Relaxed structures: B5N2PAs2

In B5N2PAs2, every B atom was replaced by Al or Ga. Each began in the structure of B5N2PAs2, and the atoms and the lattice relaxed within its symmetry.

B5N2PAs2 (R3m), unstable to distortion according to a learned potential, relaxed in r2SCAN (VASP):
{"group": "R3m", "cell": {"a": 3.077, "c": 37.27}, "sites": [["As", "3a", 0, 0, 0.0429], ["As", "3a", 0, 0, 0.452], ["B", "3a", 0, 0, 0.2109], ["B", "3a", 0, 0, 0.3971], ["B", "3a", 0, 0, 0.6004], ["B", "3a", 0, 0, 0.8064], ["B", "3a", 0, 0, 0.9878], ["N", "3a", 0, 0, 0.2533], ["N", "3a", 0, 0, 0.6411], ["P", "3a", 0, 0, 0.8581]]}

B5N2PAs2 (R3m), unstable to distortion according to a learned potential, relaxed in PBEsol (VASP):
{"group": "R3m", "cell": {"a": 3.063, "c": 37.293}, "sites": [["As", "3a", 0, 0, 0.0425], ["As", "3a", 0, 0, 0.4519], ["B", "3a", 0, 0, 0.2112], ["B", "3a", 0, 0, 0.3972], ["B", "3a", 0, 0, 0.6002], ["B", "3a", 0, 0, 0.8068], ["B", "3a", 0, 0, 0.9874], ["N", "3a", 0, 0, 0.2534], ["N", "3a", 0, 0, 0.6411], ["P", "3a", 0, 0, 0.8583]]}

Al5N2PAs2 (R3m), relaxed in r2SCAN (VASP):
{"group": "R3m", "cell": {"a": 3.614, "c": 44.986}, "sites": [["Al", "3a", 0, 0, 0.2133], ["Al", "3a", 0, 0, 0.3966], ["Al", "3a", 0, 0, 0.6001], ["Al", "3a", 0, 0, 0.8069], ["Al", "3a", 0, 0, 0.9865], ["As", "3a", 0, 0, 0.0402], ["As", "3a", 0, 0, 0.4504], ["N", "3a", 0, 0, 0.2553], ["N", "3a", 0, 0, 0.6417], ["P", "3a", 0, 0, 0.8589]]}

Al5N2PAs2 (R3m), relaxed in PBEsol (VASP):
{"group": "R3m", "cell": {"a": 3.6, "c": 45.259}, "sites": [["Al", "3a", 0, 0, 0.2138], ["Al", "3a", 0, 0, 0.3967], ["Al", "3a", 0, 0, 0.6], ["Al", "3a", 0, 0, 0.8075], ["Al", "3a", 0, 0, 0.9857], ["As", "3a", 0, 0, 0.0396], ["As", "3a", 0, 0, 0.4502], ["N", "3a", 0, 0, 0.2556], ["N", "3a", 0, 0, 0.6417], ["P", "3a", 0, 0, 0.8591]]}

Ga5N2PAs2 (R3m), relaxed in r2SCAN (VASP):
{"group": "R3m", "cell": {"a": 3.663, "c": 45.125}, "sites": [["As", "3a", 0, 0, 0.5493], ["As", "3a", 0, 0, 0.9583], ["Ga", "3a", 0, 0, 0.0125], ["Ga", "3a", 0, 0, 0.1934], ["Ga", "3a", 0, 0, 0.4003], ["Ga", "3a", 0, 0, 0.6028], ["Ga", "3a", 0, 0, 0.7887], ["N", "3a", 0, 0, 0.3573], ["N", "3a", 0, 0, 0.7454], ["P", "3a", 0, 0, 0.142]]}

Ga5N2PAs2 (R3m), relaxed in PBEsol (VASP):
{"group": "R3m", "cell": {"a": 3.647, "c": 45.243}, "sites": [["As", "3a", 0, 0, 0.0413], ["As", "3a", 0, 0, 0.4506], ["Ga", "3a", 0, 0, 0.2117], ["Ga", "3a", 0, 0, 0.3973], ["Ga", "3a", 0, 0, 0.5996], ["Ga", "3a", 0, 0, 0.8071], ["Ga", "3a", 0, 0, 0.9869], ["N", "3a", 0, 0, 0.2547], ["N", "3a", 0, 0, 0.6425], ["P", "3a", 0, 0, 0.8581]]}
